Crystal record: V2Co9Ni3As7 (P-6)

The starting structure is that of Li2Co12P7 (P-6), with Li replaced by V, P replaced by As, and the Co on one of its sites replaced by Ni.

VASP relaxed the atoms and the lattice in PBE, with PBE PAW potentials (V_pv, Co, Ni_pv, As), a 520 eV cutoff, Gaussian smearing of 0.1 eV and 3×3×8 k-points along the computed cell's own vectors. The spins are collinear and spin–orbit coupling is left out, so no moment has an orbital part. An atom's moment is the part within a sphere round it, so the atoms' moments needn't add up to the cell's. In a test, such moments on V to Ni lay typically 0.2 to 0.4 μB from measured ordered moments. In a test, a search of spin orders like the one below ended with antiparallel spins for three in four known antiferromagnets, and with parallel ones for seven in eight ferromagnets.

Computing times, on virtual CPUs of a shared Intel Xeon server
Method | k-points | Work | Runs | Total CPU time
PBE (VASP) | 3×3×8 | 1 cell of 21 atoms, relaxed | 5 | 2.5 h
A total includes any relaxation, mostly from another method's geometry, and further runs for band edges, spin states, other properties or references, whose cells and meshes can differ.

The PBE formation energy is against the pure elements, each relaxed by the same method, and has no fitted corrections. In a test on known compounds, such values lay typically 0.05 eV per atom from measured enthalpies, and over 0.18 in one case of ten. It doesn't show whether the crystal is stable against other compounds.

The crystal is hexagonal, P-6 (No. 174), with a = 9.304 Å, c = 3.568 Å. These and the sites are of the conventional cell, and the computed one has 21 atoms.

Element | Site | Position | Spin moment in PBE (μB)
V | 1a | 0, 0, 0 | 2.00
V | 1d | 1/3, 2/3, 1/2 | 2.08
Co | 3j | 0.3890, 0.2170, 0 | 0.30
Co | 3k | 0.2302, 0.2842, 1/2 | 0.50
Co | 3k | 0.5330, 0.1025, 1/2 | 0.88
Ni | 3j | 0.1008, 0.3915, 0 | 0.11
As | 3j | 0.0837, 0.6242, 0 | −0.03
As | 3k | 0.2473, 0.0454, 1/2 | −0.03
As | 1e | 2/3, 1/3, 0 | −0.03

Property | Method and value
Net spin moment of the 21-atom cell | PBE gives 9.46 μB
Formation energy | PBE gives −0.207 eV/atom
Volume | PBE gives 12.74 Å³ per atom

In PBE the state given has parallel spins, and no gap or one of under 0.1 eV. Its spins started with sizes of 2.5 μB on V, 2.5 μB on Co and 1.5 μB on Ni. The crystal was first relaxed from a start with parallel spins, and two other patterns of signs were then tried at that geometry. The first state is the one given. The nearest other had antiparallel spins that don't cancel, with a net moment of 3.78 μB for this cell, and lay 20 meV per atom of Co or V above it. An order that wasn't tried may lie lower. The relaxation kept the symmetry of the atoms and their starting spins. Any distortions of under 0.02 Å were then averaged out.